Relaxed structures: MgPbSe2

In MgPbSe2, every Pb atom was replaced by Zn, Cd or Sn. Each began in the structure of MgPbSe2, and the atoms and the lattice relaxed within its symmetry.

MgPbSe2 (P4/mmm), unstable to distortion according to a learned potential, relaxed in BEEF-vdW (VASP):
{"group": "P4/mmm", "cell": {"a": 4.231, "c": 5.978}, "sites": [["Mg", "1a", 0, 0, 0], ["Pb", "1d", 0.5, 0.5, 0.5], ["Se", "1b", 0, 0, 0.5], ["Se", "1c", 0.5, 0.5, 0]]}

MgPbSe2 (P4/mmm), unstable to distortion according to a learned potential, relaxed in SCAN (VASP):
{"group": "P4/mmm", "cell": {"a": 4.16, "c": 5.878}, "sites": [["Mg", "1a", 0, 0, 0], ["Pb", "1d", 0.5, 0.5, 0.5], ["Se", "1b", 0, 0, 0.5], ["Se", "1c", 0.5, 0.5, 0]]}

MgPbSe2 (P4/mmm), unstable to distortion according to a learned potential, relaxed in WC (SIESTA):
{"group": "P4/mmm", "cell": {"a": 4.171, "c": 5.89}, "sites": [["Mg", "1a", 0, 0, 0], ["Pb", "1d", 0.5, 0.5, 0.5], ["Se", "1b", 0, 0, 0.5], ["Se", "1c", 0.5, 0.5, 0]]}

MgZnSe2 (P4/mmm), unstable to distortion according to a learned potential, relaxed in r2SCAN (our DFT code):
{"group": "P4/mmm", "cell": {"a": 3.815, "c": 5.403}, "sites": [["Mg", "1a", 0, 0, 0], ["Se", "1b", 0, 0, 0.5], ["Se", "1c", 0.5, 0.5, 0], ["Zn", "1d", 0.5, 0.5, 0.5]]}

MgZnSe2 (P4/mmm), unstable to distortion according to a learned potential, relaxed in BEEF-vdW (VASP):
{"group": "P4/mmm", "cell": {"a": 3.873, "c": 5.482}, "sites": [["Mg", "1a", 0, 0, 0], ["Se", "1b", 0, 0, 0.5], ["Se", "1c", 0.5, 0.5, 0], ["Zn", "1d", 0.5, 0.5, 0.5]]}

MgZnSe2 (P4/mmm), unstable to distortion according to a learned potential, relaxed in SCAN (VASP):
{"group": "P4/mmm", "cell": {"a": 3.803, "c": 5.387}, "sites": [["Mg", "1a", 0, 0, 0], ["Se", "1b", 0, 0, 0.5], ["Se", "1c", 0.5, 0.5, 0], ["Zn", "1d", 0.5, 0.5, 0.5]]}

MgZnSe2 (P4/mmm), unstable to distortion according to a learned potential, relaxed in WC (SIESTA):
{"group": "P4/mmm", "cell": {"a": 3.799, "c": 5.379}, "sites": [["Mg", "1a", 0, 0, 0], ["Se", "1b", 0, 0, 0.5], ["Se", "1c", 0.5, 0.5, 0], ["Zn", "1d", 0.5, 0.5, 0.5]]}

MgCdSe2 (P4/mmm), relaxed in r2SCAN (our DFT code):
{"group": "P4/mmm", "cell": {"a": 3.956, "c": 5.601}, "sites": [["Cd", "1d", 0.5, 0.5, 0.5], ["Mg", "1a", 0, 0, 0], ["Se", "1b", 0, 0, 0.5], ["Se", "1c", 0.5, 0.5, 0]]}

MgCdSe2 (P4/mmm), relaxed in PBEsol (VASP):
{"group": "P4/mmm", "cell": {"a": 3.931, "c": 5.56}, "sites": [["Cd", "1d", 0.5, 0.5, 0.5], ["Mg", "1a", 0, 0, 0], ["Se", "1b", 0, 0, 0.5], ["Se", "1c", 0.5, 0.5, 0]]}

MgCdSe2 (P4/mmm), relaxed in BEEF-vdW (VASP):
{"group": "P4/mmm", "cell": {"a": 4.015, "c": 5.683}, "sites": [["Cd", "1d", 0.5, 0.5, 0.5], ["Mg", "1a", 0, 0, 0], ["Se", "1b", 0, 0, 0.5], ["Se", "1c", 0.5, 0.5, 0]]}

MgCdSe2 (P4/mmm), relaxed in WC (SIESTA):
{"group": "P4/mmm", "cell": {"a": 3.938, "c": 5.568}, "sites": [["Cd", "1d", 0.5, 0.5, 0.5], ["Mg", "1a", 0, 0, 0], ["Se", "1b", 0, 0, 0.5], ["Se", "1c", 0.5, 0.5, 0]]}

MgSnSe2 (P4/mmm), relaxed in r2SCAN (our DFT code):
{"group": "P4/mmm", "cell": {"a": 4.096, "c": 5.79}, "sites": [["Mg", "1a", 0, 0, 0], ["Se", "1b", 0, 0, 0.5], ["Se", "1c", 0.5, 0.5, 0], ["Sn", "1d", 0.5, 0.5, 0.5]]}

MgSnSe2 (P4/mmm), relaxed in PBEsol (VASP):
{"group": "P4/mmm", "cell": {"a": 4.063, "c": 5.738}, "sites": [["Mg", "1a", 0, 0, 0], ["Se", "1b", 0, 0, 0.5], ["Se", "1c", 0.5, 0.5, 0], ["Sn", "1d", 0.5, 0.5, 0.5]]}

MgSnSe2 (P4/mmm), relaxed in BEEF-vdW (VASP):
{"group": "P4/mmm", "cell": {"a": 4.155, "c": 5.875}, "sites": [["Mg", "1a", 0, 0, 0], ["Se", "1b", 0, 0, 0.5], ["Se", "1c", 0.5, 0.5, 0], ["Sn", "1d", 0.5, 0.5, 0.5]]}

MgSnSe2 (P4/mmm), relaxed in WC (SIESTA):
{"group": "P4/mmm", "cell": {"a": 4.104, "c": 5.795}, "sites": [["Mg", "1a", 0, 0, 0], ["Se", "1b", 0, 0, 0.5], ["Se", "1c", 0.5, 0.5, 0], ["Sn", "1d", 0.5, 0.5, 0.5]]}

MgSnSe2 (P4/mmm), held on the lattice of MgPbSe2, relaxed in r2SCAN (our DFT code):
{"group": "P4/mmm", "cell": {"a": 4.176, "c": 5.883}, "sites": [["Mg", "1a", 0, 0, 0], ["Se", "1b", 0, 0, 0.5], ["Se", "1c", 0.5, 0.5, 0], ["Sn", "1d", 0.5, 0.5, 0.5]]}

MgSnSe2 (P4/mmm), held on the lattice of MgPbSe2, relaxed in PBEsol (VASP):
{"group": "P4/mmm", "cell": {"a": 4.139, "c": 5.828}, "sites": [["Mg", "1a", 0, 0, 0], ["Se", "1b", 0, 0, 0.5], ["Se", "1c", 0.5, 0.5, 0], ["Sn", "1d", 0.5, 0.5, 0.5]]}

MgSnSe2 (P4/mmm), held on the lattice of MgPbSe2, relaxed in BEEF-vdW (VASP):
{"group": "P4/mmm", "cell": {"a": 4.233, "c": 5.965}, "sites": [["Mg", "1a", 0, 0, 0], ["Se", "1b", 0, 0, 0.5], ["Se", "1c", 0.5, 0.5, 0], ["Sn", "1d", 0.5, 0.5, 0.5]]}

MgSnSe2 (P4/mmm), held on the lattice of MgPbSe2, relaxed in WC (SIESTA):
{"group": "P4/mmm", "cell": {"a": 4.173, "c": 5.876}, "sites": [["Mg", "1a", 0, 0, 0], ["Se", "1b", 0, 0, 0.5], ["Se", "1c", 0.5, 0.5, 0], ["Sn", "1d", 0.5, 0.5, 0.5]]}
